Relaxed structures: ScCoTiSi2

Films of ScCoTiSi2 with (010) faces were cut to different thicknesses. Each has the bulk's composition, and bare surfaces. Indices refer to the conventional cell of the ordered crystal (C2/m). The in-plane lattice was held at the bulk's, and all atoms relaxed.

The (010) surface of ScCoTiSi2 (C2/m), 3.9 Å film, relaxed in r2SCAN:
20
Lattice="9.424 0.0006 0 -4.3719 8.0694 0 0 0 14.9321" pbc="T T F"
Si 0.894 0.793 6.137
Si 4.158 7.276 6.137
Sc 3.161 2.594 6.328
Sc 1.891 5.476 6.328
Si 7.748 2.913 6.53
Si -2.696 5.157 6.53
Co 0.602 2.992 6.829
Co 4.45 5.078 6.829
Ti 6.314 0.68 6.972
Ti -1.262 7.39 6.972
Ti 5.636 3.355 7.96
Ti -0.584 4.715 7.96
Co 1.924 1.043 8.103
Co 3.128 7.027 8.103
Si 4.202 1.122 8.402
Si 0.85 6.948 8.402
Sc -0.635 1.441 8.604
Sc 5.687 6.629 8.604
Si 1.632 3.242 8.795
Si 3.42 4.828 8.795

The (010) surface of ScCoTiSi2 (C2/m), 3.9 Å film, relaxed in PBEsol:
20
Lattice="9.3852 0.0002 0 -4.3543 8.013 0 0 0 14.9321" pbc="T T F"
Si 0.937 0.737 6.156
Si 4.094 7.276 6.156
Sc 3.189 2.583 6.405
Si 7.701 2.856 6.446
Si -2.67 5.158 6.446
Sc 1.842 5.43 6.405
Co 0.584 2.946 6.804
Co 4.447 5.067 6.804
Ti 6.215 0.654 6.991
Ti -1.185 7.359 6.991
Ti 5.685 3.352 7.941
Ti -0.654 4.661 7.941
Co 1.932 1.06 8.128
Co 3.099 6.953 8.128
Si 4.2 1.151 8.486
Sc -0.674 1.424 8.527
Sc 5.705 6.59 8.527
Si 0.831 6.862 8.486
Si 1.578 3.269 8.776
Si 3.452 4.744 8.776

The (010) surface of ScCoTiSi2 (C2/m), 3.9 Å film, relaxed in r2SCAN+rVV10:
20
Lattice="9.4065 0.0003 0 -4.3641 8.0494 0 0 0 14.9321" pbc="T T F"
Si 0.894 0.792 6.135
Si 4.148 7.258 6.135
Sc 3.167 2.59 6.33
Sc 1.875 5.459 6.33
Si 7.735 2.9 6.517
Si -2.692 5.149 6.517
Co 0.602 2.986 6.83
Co 4.44 5.063 6.83
Ti 6.289 0.674 6.968
Ti -1.246 7.376 6.968
Ti 5.639 3.351 7.964
Ti -0.597 4.699 7.964
Co 1.919 1.038 8.102
Co 3.123 7.011 8.102
Si 4.193 1.125 8.415
Si 0.849 6.925 8.415
Sc -0.646 1.434 8.603
Sc 5.688 6.615 8.603
Si 1.627 3.233 8.797
Si 3.416 4.816 8.797

The (010) surface of ScCoTiSi2 (C2/m), 5.8 Å film, relaxed in r2SCAN:
30
Lattice="9.424 0.0006 0 -4.3719 8.0694 0 0 0 16.8642" pbc="T T F"
Si 0.999 0.769 6.237
Si 4.053 7.301 6.237
Sc 3.218 2.626 6.416
Sc 1.834 5.443 6.416
Si 7.675 2.954 6.498
Si -2.623 5.116 6.498
Co 0.515 2.953 6.565
Co 4.537 5.117 6.565
Ti 6.262 0.548 6.978
Ti -1.21 7.522 6.978
Co 2.04 0.939 8.432
Si 4.321 1.306 8.432
Sc -0.635 1.45 8.432
Ti 5.929 3.368 8.432
Si 1.433 3.495 8.432
Si 3.619 4.575 8.432
Ti -0.877 4.702 8.432
Sc 5.687 6.62 8.432
Si 0.731 6.764 8.432
Co 3.012 7.131 8.432
Ti 6.262 0.548 9.886
Ti -1.21 7.522 9.886
Co 0.515 2.953 10.3
Co 4.537 5.117 10.3
Sc 3.218 2.626 10.449
Si 7.675 2.954 10.366
Si -2.623 5.116 10.366
Sc 1.834 5.443 10.449
Si 0.999 0.769 10.627
Si 4.053 7.301 10.627

The (010) surface of ScCoTiSi2 (C2/m), 5.8 Å film, relaxed in PBEsol:
30
Lattice="9.3852 0.0002 0 -4.3543 8.013 0 0 0 16.8642" pbc="T T F"
Si 1.004 0.768 6.263
Si 4.027 7.245 6.263
Sc 3.23 2.622 6.427
Sc 1.801 5.391 6.427
Si 7.627 2.911 6.514
Si -2.596 5.102 6.514
Co 0.502 2.947 6.553
Co 4.529 5.066 6.553
Ti 6.23 0.551 6.986
Ti -1.199 7.462 6.986
Co 2.029 0.946 8.432
Si 4.304 1.301 8.432
Sc -0.644 1.43 8.432
Si 1.438 3.449 8.432
Ti 5.899 3.351 8.432
Si 3.593 4.565 8.432
Ti -0.868 4.663 8.432
Sc 5.675 6.583 8.432
Si 0.727 6.712 8.432
Co 3.001 7.067 8.432
Ti 6.23 0.551 9.879
Ti -1.199 7.462 9.879
Co 0.502 2.947 10.311
Si 7.627 2.911 10.35
Si -2.596 5.102 10.35
Co 4.529 5.066 10.311
Sc 3.23 2.622 10.437
Sc 1.801 5.391 10.437
Si 1.004 0.768 10.601
Si 4.027 7.245 10.601

The (010) surface of ScCoTiSi2 (C2/m), 5.8 Å film, relaxed in r2SCAN+rVV10:
30
Lattice="9.4065 0.0003 0 -4.3641 8.0494 0 0 0 16.8642" pbc="T T F"
Si 0.998 0.767 6.237
Si 4.044 7.282 6.237
Sc 3.218 2.621 6.41
Sc 1.825 5.428 6.41
Si 7.656 2.941 6.497
Si -2.614 5.109 6.497
Co 0.513 2.951 6.566
Co 4.53 5.099 6.566
Ti 6.247 0.548 6.977
Ti -1.205 7.502 6.977
Co 2.033 0.938 8.432
Si 4.31 1.306 8.432
Sc -0.634 1.445 8.432
Ti 5.918 3.362 8.432
Si 1.434 3.486 8.432
Si 3.609 4.563 8.432
Ti -0.875 4.688 8.432
Sc 5.677 6.604 8.432
Si 0.732 6.743 8.432
Co 3.009 7.111 8.432
Ti 6.247 0.548 9.887
Ti -1.205 7.502 9.887
Co 0.513 2.951 10.299
Co 4.53 5.099 10.299
Si 7.656 2.941 10.367
Si -2.614 5.109 10.367
Sc 3.218 2.621 10.455
Sc 1.825 5.428 10.455
Si 0.998 0.767 10.627
Si 4.044 7.282 10.627

The (010) surface of ScCoTiSi2 (C2/m), 7.7 Å film, relaxed in r2SCAN:
40
Lattice="9.424 0.0006 0 -4.3719 8.0694 0 0 0 18.7963" pbc="T T F"
Si 1.001 0.761 6.134
Si 4.052 7.309 6.134
Sc 3.307 2.669 6.474
Si 7.754 3.002 6.482
Si -2.702 5.068 6.482
Sc 1.745 5.401 6.474
Co 0.576 2.894 6.654
Co 4.476 5.176 6.654
Ti 6.243 0.552 6.888
Ti -1.191 7.518 6.888
Co 2.017 1.055 8.223
Co 3.035 7.015 8.223
Sc -0.738 1.411 8.38
Sc 5.79 6.659 8.38
Si 4.33 1.177 8.454
Si 1.438 3.41 8.537
Ti 5.921 3.366 8.45
Ti -0.869 4.704 8.45
Si 3.614 4.66 8.537
Si 0.722 6.893 8.454
Si 1.088 0.625 10.259
Ti 6.029 0.67 10.346
Si 7.62 2.858 10.342
Si -2.568 5.212 10.342
Ti -0.977 7.4 10.346
Si 3.964 7.445 10.259
Sc 3.264 2.624 10.417
Sc 1.788 5.446 10.417
Co 0.509 2.98 10.574
Co 4.543 5.09 10.574
Ti 5.707 3.483 11.908
Ti -0.655 4.587 11.908
Co 1.95 1.141 12.143
Co 3.102 6.929 12.143
Si 4.196 1.033 12.314
Sc 8.643 1.367 12.323
Sc -3.591 6.703 12.323
Si 0.856 7.036 12.314
Si 1.526 3.274 12.663
Si 3.527 4.796 12.663

The (010) surface of ScCoTiSi2 (C2/m), 7.7 Å film, relaxed in PBEsol:
40
Lattice="9.3852 0.0002 0 -4.3543 8.013 0 0 0 18.7963" pbc="T T F"
Si 1.007 0.744 6.151
Si 4.024 7.269 6.151
Sc 3.326 2.661 6.495
Si 7.718 2.966 6.492
Si -2.687 5.048 6.492
Sc 1.705 5.353 6.495
Co 0.579 2.882 6.652
Co 4.452 5.131 6.652
Ti 6.211 0.559 6.924
Ti -1.18 7.455 6.924
Co 2.011 1.06 8.231
Co 3.02 6.954 8.231
Sc -0.735 1.396 8.373
Ti 5.892 3.338 8.442
Ti -0.861 4.676 8.442
Sc 5.765 6.617 8.373
Si 4.312 1.178 8.481
Si 1.434 3.387 8.547
Si 3.597 4.626 8.547
Si 0.719 6.835 8.481
Si 1.082 0.619 10.249
Si 3.949 7.394 10.249
Si 7.588 2.828 10.315
Si -2.558 5.185 10.315
Ti 6.009 0.669 10.355
Sc 3.25 2.611 10.423
Sc 1.781 5.402 10.423
Ti -0.978 7.344 10.355
Co 0.505 2.947 10.566
Co 4.526 5.066 10.566
Ti 5.69 3.448 11.873
Ti -0.659 4.565 11.873
Co 1.937 1.125 12.145
Co 3.094 6.889 12.145
Si 4.183 1.041 12.305
Sc 8.575 1.346 12.301
Sc -3.544 6.667 12.301
Si 0.848 6.972 12.305
Si 1.509 3.263 12.646
Si 3.522 4.75 12.646

The (010) surface of ScCoTiSi2 (C2/m), 7.7 Å film, relaxed in r2SCAN+rVV10:
40
Lattice="9.4065 0.0003 0 -4.3641 8.0494 0 0 0 18.7963" pbc="T T F"
Si 1 0.76 6.134
Si 4.042 7.29 6.134
Sc 3.309 2.664 6.471
Si 7.738 2.991 6.48
Si -2.696 5.059 6.48
Sc 1.733 5.386 6.471
Co 0.576 2.89 6.657
Co 4.466 5.159 6.657
Ti 6.229 0.552 6.889
Ti -1.186 7.498 6.889
Co 2.012 1.055 8.224
Co 3.03 6.995 8.224
Sc -0.738 1.407 8.378
Sc 5.78 6.643 8.378
Si 4.321 1.176 8.458
Si 1.437 3.401 8.54
Ti 5.909 3.358 8.45
Si 3.606 4.648 8.54
Ti -0.867 4.692 8.45
Si 0.721 6.873 8.458
Si 1.085 0.623 10.256
Ti 6.018 0.668 10.346
Si 7.606 2.849 10.338
Si -2.564 5.201 10.338
Ti -0.976 7.382 10.346
Si 3.958 7.426 10.256
Sc 3.259 2.618 10.418
Sc 1.784 5.432 10.418
Co 0.509 2.97 10.573
Co 4.533 5.08 10.573
Ti 5.699 3.474 11.907
Ti -0.657 4.576 11.907
Co 1.945 1.134 12.139
Co 3.098 6.915 12.139
Si 4.19 1.034 12.316
Sc 8.618 1.361 12.325
Sc -3.576 6.689 12.325
Si 0.853 7.015 12.316
Si 1.521 3.265 12.663
Si 3.521 4.785 12.663
